Relaxed structures: Zn2GeSiAs4

In Zn2GeSiAs4, a fraction x of the Zn atoms was replaced by Mg. Every composition used one cell of 8 atoms with 2 of these sites, and the atoms and the lattice relaxed.

Zn2GeSiAs4 (I-4), relaxed in PBEsol (VASP):
{"group": "I-4", "cell": {"a": 5.628, "c": 11.064}, "sites": [["As", "8g", 0.2441, 0.7454, 0.1276], ["Ge", "2b", 0, 0, 0.5], ["Si", "2c", 0, 0.5, 0.25], ["Zn", "2a", 0, 0, 0], ["Zn", "2d", 0, 0.5, 0.75]]}

Zn2GeSiAs4 (I-4), relaxed in PBEsol+D3(BJ) (GPAW):
{"group": "I-4", "cell": {"a": 5.571, "c": 10.954}, "sites": [["As", "8g", 0.2441, 0.7465, 0.1276], ["Ge", "2b", 0, 0, 0.5], ["Si", "2c", 0, 0.5, 0.25], ["Zn", "2a", 0, 0, 0], ["Zn", "2d", 0, 0.5, 0.75]]}

Zn2GeSiAs4 (I-4), relaxed in MS1 (VASP):
{"group": "I-4", "cell": {"a": 5.651, "c": 11.106}, "sites": [["As", "8g", 0.2434, 0.256, 0.3725], ["Ge", "2b", 0, 0, 0.5], ["Si", "2c", 0, 0.5, 0.25], ["Zn", "2a", 0, 0, 0], ["Zn", "2d", 0, 0.5, 0.75]]}

Zn2GeSiAs4 (I-4), relaxed in r2SCANh (VASP):
{"group": "I-4", "cell": {"a": 5.632, "c": 11.038}, "sites": [["As", "8g", 0.2419, 0.2559, 0.3725], ["Ge", "2b", 0, 0, 0.5], ["Si", "2c", 0, 0.5, 0.25], ["Zn", "2a", 0, 0, 0], ["Zn", "2d", 0, 0.5, 0.75]]}

Zn2GeSiAs4 (I-4), relaxed in HSE06 (VASP):
{"group": "I-4", "cell": {"a": 5.66, "c": 11.073}, "sites": [["As", "8g", 0.2402, 0.256, 0.3725], ["Ge", "2b", 0, 0, 0.5], ["Si", "2c", 0, 0.5, 0.25], ["Zn", "2a", 0, 0, 0], ["Zn", "2d", 0, 0.5, 0.75]]}

Zn2GeSiAs4 (I-4), relaxed in WC (SIESTA):
{"group": "I-4", "cell": {"a": 5.675, "c": 11.134}, "sites": [["As", "8g", 0.2435, 0.7453, 0.1279], ["Ge", "2b", 0, 0, 0.5], ["Si", "2c", 0, 0.5, 0.25], ["Zn", "2a", 0, 0, 0], ["Zn", "2d", 0, 0.5, 0.75]]}

MgZnGeSiAs4 (I-4), relaxed in PBEsol+D3(BJ) (GPAW):
{"group": "I-4", "cell": {"a": 5.696, "c": 10.993}, "sites": [["As", "8g", 0.234, 0.2472, 0.3684], ["Ge", "2b", 0, 0, 0.5], ["Mg", "2a", 0, 0, 0], ["Si", "2c", 0, 0.5, 0.25], ["Zn", "2d", 0, 0.5, 0.75]]}

MgZnGeSiAs4 (I-4), relaxed in MS1 (VASP):
{"group": "I-4", "cell": {"a": 5.784, "c": 11.144}, "sites": [["As", "8g", 0.2309, 0.2478, 0.3688], ["Ge", "2b", 0, 0, 0.5], ["Mg", "2a", 0, 0, 0], ["Si", "2c", 0, 0.5, 0.25], ["Zn", "2d", 0, 0.5, 0.75]]}

MgZnGeSiAs4 (I-4), relaxed in r2SCAN (GPAW):
{"group": "I-4", "cell": {"a": 5.759, "c": 11.108}, "sites": [["As", "8g", 0.2317, 0.2476, 0.3688], ["Ge", "2b", 0, 0, 0.5], ["Mg", "2a", 0, 0, 0], ["Si", "2c", 0, 0.5, 0.25], ["Zn", "2d", 0, 0.5, 0.75]]}

MgZnGeSiAs4 (I-4), relaxed in r2SCANh (VASP):
{"group": "I-4", "cell": {"a": 5.749, "c": 11.069}, "sites": [["As", "8g", 0.2305, 0.2485, 0.3691], ["Ge", "2b", 0, 0, 0.5], ["Mg", "2a", 0, 0, 0], ["Si", "2c", 0, 0.5, 0.25], ["Zn", "2d", 0, 0.5, 0.75]]}

MgZnGeSiAs4 (I-4), relaxed in WC (SIESTA):
{"group": "I-4", "cell": {"a": 5.799, "c": 11.197}, "sites": [["As", "8g", 0.233, 0.2485, 0.3685], ["Ge", "2b", 0, 0, 0.5], ["Mg", "2a", 0, 0, 0], ["Si", "2c", 0, 0.5, 0.25], ["Zn", "2d", 0, 0.5, 0.75]]}

Mg2GeSiAs4 (I-4), relaxed in PBEsol (VASP):
{"group": "I-4", "cell": {"a": 5.954, "c": 10.835}, "sites": [["As", "8g", 0.2195, 0.2558, 0.3719], ["Ge", "2b", 0, 0, 0.5], ["Mg", "2a", 0, 0, 0], ["Mg", "2d", 0, 0.5, 0.75], ["Si", "2c", 0, 0.5, 0.25]]}

Mg2GeSiAs4 (I-4), relaxed in MS1 (VASP):
{"group": "I-4", "cell": {"a": 5.947, "c": 11.004}, "sites": [["As", "8g", 0.219, 0.2559, 0.372], ["Ge", "2b", 0, 0, 0.5], ["Mg", "2a", 0, 0, 0], ["Mg", "2d", 0, 0.5, 0.75], ["Si", "2c", 0, 0.5, 0.25]]}
